BaEuHg2S4 (Pmc21)

The starting structure is that of BaHgSe2 (Pmc21), with the Ba on one of its sites replaced by Eu, and Se replaced by S.

Method
VASP relaxed the atoms and the lattice in PBE+U, with PBE PAW potentials (S, Ba_sv_GW, Eu, Hg), a 520 eV cutoff, Gaussian smearing of 0.05 eV, U = 6 eV on Eu f and 6×2×3 k-points along the computed cell's own vectors. The spins are collinear and spin–orbit coupling is left out, so no moment has an orbital part. An atom's moment is the part within a sphere round it, so the atoms' moments needn't add up to the cell's. In a test, a search of spin orders like the one below ended with antiparallel spins for three in four known antiferromagnets, and with parallel ones for seven in eight ferromagnets.

Computing times, on virtual CPUs of a shared Intel Xeon server
Method | k-points | Work | Runs | Total CPU time
PBE+U (VASP) | 6×2×3 | 1 cell of 16 atoms, relaxed | 4 | 3 h
A total includes any relaxation, mostly from another method's geometry, and further runs for band edges, spin states, other properties or references, whose cells and meshes can differ.

The PBE+U formation energy is against the pure elements, each relaxed by the same method. It includes the fitted corrections of Wang et al. (2021) that the Materials Project uses: −0.503 eV for each S. In a test on known compounds, such values lay typically 0.05 eV per atom from measured enthalpies, and over 0.18 in one case of ten. It doesn't show whether the crystal is stable against other compounds.

Structure
The crystal is orthorhombic (Pmc21). Its 16-atom cell in POSCAR format:
BaEuHg2S4
1.0
4.1646 0 0
0 14.4448 0
0 0 7.2584
S Ba Eu Hg
8 2 2 4
Direct
0.5 0.4693 0.8648
0.5 0.5307 0.3648
0 0.2321 0.8597
0 0.7679 0.3597
0.5 0.2718 0.3443
0.5 0.7282 0.8443
0.5 0.0148 0.1947
0.5 0.9852 0.6947
0 0.1075 0.466
0 0.8925 0.966
0 0.3945 0.1441
0 0.6055 0.6441
0.5 0.1444 0.9692
0.5 0.8556 0.4692
0.5 0.3549 0.6285
0.5 0.6451 0.1285

Spin moments in μB, in the same order of atoms:
PBE+U: −0.03 −0.03 −0.01 −0.01 −0.02 −0.02 0.00 0.00 0.00 0.00 6.74 6.74 0.00 0.00 0.00 0.00

Results
Property | Method and value
Net spin moment of the 16-atom cell | PBE+U gives 14.00 μB
Formation energy | PBE+U gives −1.383 eV/atom
Volume | PBE+U gives 27.29 Å³ per atom

In PBE+U the state given has parallel spins, and a gap at the computed k-points. Its spins started with sizes of 7 μB on Eu. The crystal was first relaxed from a start with parallel spins, and one other pattern of signs was then tried at that geometry. The first state is the one given. The other had antiparallel spins that cancel, and lay within 1 meV per atom of Eu of it, above or below. So small a difference leaves the true order open. The relaxation kept the symmetry of the atoms and their starting spins. Any distortions of under 0.02 Å were then averaged out.